Relaxed structures: Fe2TeSe

Films of Fe2TeSe with (11-20) faces were cut to different thicknesses. Each has the bulk's composition, and bare surfaces. Indices refer to the conventional cell of the ordered crystal (R-3m). The in-plane lattice was held at the bulk's, and all atoms relaxed.

Fe2TeSe (R-3m), relaxed in PBEsol (GPAW) (doubtful):
{"group": "R-3m", "cell": {"a": 3.644, "c": 16.444}, "sites": [["Fe", "6c", 0, 0, 0.2789], ["Se", "3a", 0, 0, 0], ["Te", "3b", 0, 0, 0.5]]}

The (11-20) surface of Fe2TeSe (R-3m), 3.6 Å film, relaxed in PBEsol (GPAW) (doubtful):
8
Lattice="5.871 -0.0087 0 -2.253 5.8957 0 0 0 14.817" pbc="T T F"
Te -0.563 1.474 6.047
Se 1.246 4.417 6.245
Fe 3.139 2.993 7.147
Fe -0.647 5.841 7.147
Fe 4.265 0.046 7.67
Fe 0.479 2.894 7.67
Se 2.372 1.47 8.572
Te -1.69 4.422 8.77

The (11-20) surface of Fe2TeSe (R-3m), 5.5 Å film, relaxed in PBEsol (GPAW) (doubtful):
12
Lattice="5.871 -0.0087 0 -2.253 5.8957 0 0 0 16.6339" pbc="T T F"
Se 1.246 4.417 6.376
Te -0.563 1.474 6.692
Fe 2.979 2.96 6.836
Fe -0.488 5.875 6.836
Se 2.372 1.47 8.317
Fe 0.73 3.187 8.317
Te -1.69 4.422 8.317
Fe 1.762 5.648 8.317
Fe 2.979 2.96 9.798
Fe -0.488 5.875 9.798
Te -0.563 1.474 9.942
Se 1.246 4.417 10.258

The (11-20) surface of Fe2TeSe (R-3m), 7.3 Å film, relaxed in PBEsol (GPAW) (doubtful):
16
Lattice="5.871 -0.0087 0 -2.253 5.8957 0 0 0 18.4509" pbc="T T F"
Se 1.246 4.417 6.12
Te -0.563 1.474 6.425
Fe 1.995 0.363 6.721
Fe 2.749 2.576 6.721
Fe 0.611 3.155 7.925
Fe 1.881 5.68 7.925
Te -1.69 4.422 8.191
Se 2.372 1.47 8.65
Se 1.246 4.417 9.8
Te -0.563 1.474 10.259
Fe 1.737 0.207 10.526
Fe 3.007 2.732 10.526
Fe 0.869 3.311 11.73
Fe 1.623 5.524 11.73
Te -1.69 4.422 12.026
Se 2.372 1.47 12.331
